Relaxed structures: SnSi2Ge3

Films of SnSi2Ge3 with (11-20) faces were cut to different thicknesses. Hydrogen caps every broken bond. The in-plane lattice was held at the bulk's, and all atoms relaxed.

The (11-20) surface of SnSi2Ge3 (P3m1), 4.1 Å film, hydrogen-capped, relaxed in PBE (GPAW):
24
Lattice="10.1065 0 0 0 7.1078 0 0 0 17.8288" pbc="T T F"
H 8.794 2.152 6.441
H 8.796 5.065 6.601
H 5.295 6.546 6.608
H 2.353 0.673 6.721
H 5.477 2.8 6.708
H 2.071 4.159 6.772
Sn 9.3 1.229 7.817
Ge 8.316 5.897 7.837
Ge 5.855 5.87 7.905
Si 1.796 1.27 7.987
Si 2.572 3.514 8.038
Ge 4.99 3.559 7.989
Ge 4.99 0.005 9.84
Si 1.796 4.824 9.842
Si 2.572 7.068 9.791
Ge 5.855 2.316 9.923
Ge 8.316 2.343 9.992
Sn 9.3 4.782 10.012
H 2.071 0.605 11.057
H 2.353 4.227 11.108
H 5.477 6.354 11.121
H 8.796 1.511 11.228
H 5.295 2.992 11.221
H 8.794 5.706 11.388

The (11-20) surface of SnSi2Ge3 (P3m1), 6.2 Å film, hydrogen-capped, relaxed in PBE (GPAW):
30
Lattice="10.1065 0 0 0 7.1078 0 0 0 19.8807" pbc="T T F"
H 8.914 2.161 6.379
H 8.711 5.043 6.525
H 5.447 2.843 6.673
H 5.225 6.602 6.67
H 2.45 0.648 6.819
H 2.024 4.122 6.813
Sn 9.346 1.204 7.76
Ge 8.292 5.906 7.765
Ge 5.827 5.896 7.936
Ge 4.978 3.57 7.981
Si 1.838 1.237 8.064
Si 2.559 3.516 8.086
Ge 5.019 0.002 9.94
Ge 8.344 2.308 9.94
Ge 5.864 2.352 9.94
Si 1.792 4.786 9.94
Sn 9.268 4.769 9.94
Si 2.572 7.08 9.94
Si 1.838 1.237 11.816
Si 2.559 3.516 11.794
Ge 4.978 3.57 11.9
Ge 5.827 5.896 11.945
Sn 9.346 1.204 12.12
Ge 8.292 5.906 12.115
H 2.45 0.648 13.062
H 2.024 4.122 13.067
H 5.447 2.843 13.208
H 5.225 6.602 13.211
H 8.711 5.043 13.356
H 8.914 2.161 13.502

The (11-20) surface of SnSi2Ge3 (P3m1), 8.2 Å film, hydrogen-capped, relaxed in PBE (GPAW):
36
Lattice="10.1065 0 0 0 7.1078 0 0 0 21.9325" pbc="T T F"
H 8.992 2.142 6.296
H 8.669 5.035 6.478
H 5.43 2.846 6.683
H 5.213 6.612 6.677
H 2.497 0.647 6.88
H 1.974 4.13 6.883
Sn 9.36 1.194 7.704
Ge 8.29 5.905 7.727
Ge 5.821 5.906 7.941
Ge 4.962 3.582 7.987
Si 1.843 1.231 8.107
Si 2.552 3.516 8.134
Ge 8.329 2.323 9.858
Ge 5.85 2.364 9.946
Sn 9.289 4.76 9.893
Ge 5.017 0.003 9.961
Si 1.813 4.77 10.01
Si 2.563 7.091 10.005
Si 1.813 1.216 11.922
Si 2.563 3.537 11.928
Sn 9.289 1.206 12.04
Ge 5.017 3.557 11.972
Ge 5.85 5.918 11.987
Ge 8.329 5.877 12.074
Si 1.843 4.785 13.825
Si 2.552 7.07 13.799
Ge 4.962 0.029 13.946
Ge 5.821 2.352 13.991
Ge 8.29 2.352 14.205
Sn 9.36 4.748 14.229
H 1.974 0.576 15.049
H 2.497 4.201 15.053
H 5.43 6.4 15.249
H 5.213 3.058 15.256
H 8.669 1.481 15.455
H 8.992 5.696 15.636
